Relaxed structures: Ge5Si2

One point defect at a time was put into Ge5Si2: Ge-on-Si antisite (next to 4 Ge); Si vacancy (next to 3 Ge and 1 Si); O interstitial. The perfect cell has 28 atoms. Its lattice was held, and the atoms relaxed.

Ge5Si2 (P-1), relaxed in PBEsol (GPAW):
{"group": "P-1", "cell": {"a": 3.971, "b": 6.869, "c": 11.89, "alpha": 95.53, "beta": 90.0, "gamma": 106.8}, "sites": [["Ge", "2i", 0.089, 0.1783, 0.4771], ["Ge", "2i", 0.1986, 0.3972, 0.6576], ["Ge", "2i", 0.2295, 0.4592, 0.0536], ["Ge", "2i", 0.339, 0.6776, 0.2336], ["Ge", "2i", 0.4815, 0.9625, 0.8068], ["Si", "2i", 0.052, 0.1039, 0.0867], ["Si", "2i", 0.3767, 0.7533, 0.6281]]}

A neutral Ge-on-Si antisite (next to 4 Ge) in Ge5Si2 (P-1), 28-atom cell, relaxed in PBEsol (GPAW):
28
Lattice="-6.5762 1.9855 0.0004 0 7.942 0 1.1963 3.971 -11.8295" pbc="T T T"
Ge -2.422 5.958 -11.193
Ge -2.427 9.927 -11.204
Si -4.796 5.961 -10.794
Si -4.799 9.923 -10.799
Ge -5.36 7.944 -9.534
Ge -5.364 11.913 -9.546
Ge -1.199 5.958 -9.067
Ge -1.203 9.925 -9.082
Ge -1.824 3.966 -7.796
Ge -1.826 7.947 -7.787
Si -4.2 7.943 -7.425
Si -4.195 11.912 -7.438
Ge -4.779 5.952 -6.194
Ge -4.77 9.934 -6.19
Ge -0.599 3.943 -5.668
Ge -0.592 7.968 -5.664
Si -1.178 1.985 -4.399
Ge -1.179 5.957 -4.396
Ge -3.555 9.928 -4.052
Ge -3.596 5.956 -4.042
Ge -4.185 3.965 -2.759
Ge -4.177 7.949 -2.755
Ge -0.02 1.981 -2.283
Ge -0.001 5.959 -2.245
Si -0.58 3.965 -1.017
Si -0.581 7.948 -1.009
Ge -2.957 3.969 -0.637
Ge -2.955 7.943 -0.631

A neutral Si vacancy (next to 3 Ge and 1 Si) in Ge5Si2 (P-1), 28-atom cell, relaxed in PBEsol (GPAW):
27
Lattice="-6.5762 1.9855 0.0004 0 7.942 0 1.1963 3.971 -11.8295" pbc="T T T"
Si -5.358 5.952 -11.787
Ge -2.705 5.908 -11.266
Ge -2.419 9.957 -11.169
Si -4.806 9.93 -10.767
Ge -5.443 7.78 -9.785
Ge -5.382 12.056 -9.708
Ge -1.319 5.937 -9.156
Ge -1.19 9.932 -9.035
Ge -1.837 7.915 -7.762
Ge -1.813 3.986 -7.694
Si -4.269 7.882 -7.57
Si -4.225 11.958 -7.508
Ge -4.777 9.908 -6.265
Ge -4.738 5.968 -6.153
Ge -0.6 7.931 -5.6
Ge -0.561 3.991 -5.488
Si -1.113 1.941 -4.246
Si -1.068 6.017 -4.182
Ge -3.525 9.912 -4.06
Ge -3.5 5.984 -3.99
Ge -4.149 3.966 -2.719
Ge -4.017 7.962 -2.596
Ge 0.042 1.841 -2.046
Ge 0.107 6.119 -1.967
Si -0.531 3.968 -0.987
Ge -2.918 3.944 -0.585
Ge -2.627 7.992 -0.49

A neutral O interstitial in Ge5Si2 (P-1), 28-atom cell, relaxed in PBEsol (GPAW):
29
Lattice="-6.5762 1.9855 0.0004 0 7.942 0 1.1963 3.971 -11.8295" pbc="T T T"
Ge -2.399 9.906 -11.173
Ge -2.412 5.993 -11.131
Si -4.787 5.91 -10.797
Si -4.779 9.869 -10.824
Ge -5.36 7.885 -9.56
Ge -5.334 11.839 -9.57
Ge -1.175 5.933 -9.029
Ge -1.161 9.88 -9.049
Ge -1.805 3.934 -7.771
Ge -1.764 7.902 -7.738
Si -4.139 7.763 -7.496
Si -4.163 11.549 -7.496
O -4.848 4.495 -6.296
Ge -4.732 9.651 -6.196
Ge -4.94 6.258 -5.872
Ge -0.543 7.96 -5.618
Ge -0.765 4.104 -5.546
Si -1.139 2.016 -4.392
Si -1.279 6.076 -4.315
Ge -3.524 9.929 -4.06
Ge -3.608 6.123 -3.845
Ge -4.175 3.991 -2.781
Ge -4.205 8.083 -2.598
Ge -0.004 1.975 -2.277
Ge -0.053 5.978 -2.242
Si -0.571 3.952 -1.028
Si -0.597 7.953 -0.992
Ge -2.946 3.96 -0.644
Ge -2.948 7.979 -0.521
